Relaxed structures: Ti2N2O

Films of Ti2N2O with (110) faces were cut to different thicknesses. Each has the bulk's composition, and bare surfaces. Indices refer to the conventional cell of the ordered crystal (Cmc21). The in-plane lattice was held at the bulk's, and all atoms relaxed.

The (110) surface of Ti2N2O (Cmc21), 5.1 Å film, relaxed in PBEsol (VASP):
10
Lattice="5.8366 0 0 0 5.4268 0 0 0 16.4541" pbc="T T F"
N 4.586 0.52 6.649
Ti 4.115 4.252 6.594
O 2.385 4.019 7.043
N 5.327 3.282 7.605
Ti 5.085 1.454 8.155
Ti 1.045 4.168 8.299
N 0.802 0.569 8.849
O 3.744 1.306 9.411
N 1.543 3.234 9.805
Ti 2.014 1.538 9.86

The (110) surface of Ti2N2O (Cmc21), 10.3 Å film, relaxed in PBEsol (VASP):
20
Lattice="5.8366 0 0 0 5.4268 0 0 0 21.5904" pbc="T T F"
N 4.643 0.488 6.615
Ti 4.144 4.229 6.604
O 2.433 4.011 7.132
N 5.372 3.273 7.606
Ti 5.083 1.437 8.135
Ti 1.044 4.205 8.318
N 0.808 0.577 8.853
O 3.693 1.318 9.302
N 1.465 3.312 9.927
Ti 2.024 1.491 9.974
Ti 1.333 4.205 11.616
N 1.892 0.598 11.664
O 5.5 4.032 12.289
N 2.549 3.291 12.738
Ti 2.313 1.491 13.272
Ti 4.111 4.15 13.455
N 3.822 0.559 13.984
O 0.925 1.298 14.458
Ti 5.05 1.516 14.986
N 4.551 3.201 14.975

The (110) surface of Ti2N2O (Cmc21), 15.4 Å film, relaxed in PBEsol (VASP):
30
Lattice="5.8366 0 0 0 5.4268 0 0 0 26.7267" pbc="T T F"
N 4.638 0.483 6.605
Ti 4.145 4.222 6.602
O 2.439 4 7.145
N 5.378 3.268 7.603
Ti 5.083 1.43 8.124
Ti 1.047 4.195 8.326
N 0.807 0.571 8.845
O 3.692 1.317 9.288
N 1.461 3.303 9.94
Ti 2.025 1.483 9.966
Ti 1.348 4.198 11.632
N 1.913 0.586 11.653
O 5.525 4.029 12.338
N 2.579 3.297 12.75
Ti 2.31 1.486 13.266
Ti 4.112 4.199 13.461
N 3.843 0.584 13.976
O 0.897 1.315 14.388
Ti 5.073 1.485 15.094
N 4.509 3.299 15.074
N 4.961 0.59 16.787
Ti 4.396 4.197 16.761
O 2.73 4.031 17.439
N 5.615 3.284 17.882
Ti 5.375 1.481 18.401
Ti 1.339 4.144 18.603
N 1.044 0.555 19.124
O 3.983 1.287 19.582
Ti 2.277 1.508 20.125
N 1.784 3.196 20.121

The (110) surface of Ti2N2O (Cmc21), 20.5 Å film, relaxed in PBEsol (VASP):
40
Lattice="5.8366 0 0 0 5.4268 0 0 0 31.863" pbc="T T F"
N 4.649 0.481 6.602
Ti 4.158 4.22 6.599
O 2.454 3.997 7.147
N 5.392 3.266 7.598
Ti 5.095 1.429 8.121
Ti 1.06 4.192 8.325
N 0.819 0.569 8.841
O 3.704 1.317 9.285
N 1.47 3.3 9.94
Ti 2.036 1.481 9.963
N 1.921 0.583 11.649
Ti 1.36 4.194 11.633
O 5.542 4.02 12.351
N 2.595 3.293 12.746
Ti 2.321 1.482 13.261
Ti 4.124 4.192 13.468
N 3.853 0.578 13.971
O 0.906 1.318 14.381
Ti 5.083 1.479 15.09
N 4.507 3.291 15.086
N 4.98 0.578 16.777
Ti 4.404 4.193 16.773
O 2.744 4.032 17.482
N 5.633 3.292 17.892
Ti 5.362 1.478 18.395
Ti 1.329 4.196 18.602
N 1.055 0.58 19.117
O 3.944 1.306 19.512
Ti 2.29 1.481 20.23
N 1.729 3.296 20.214
N 2.18 0.587 21.923
Ti 1.613 4.194 21.9
O 5.782 4.031 22.578
N 2.831 3.282 23.022
Ti 2.59 1.479 23.538
Ti 4.391 4.142 23.742
N 4.095 0.553 24.265
O 1.196 1.283 24.716
Ti 5.329 1.506 25.264
N 4.837 3.194 25.261
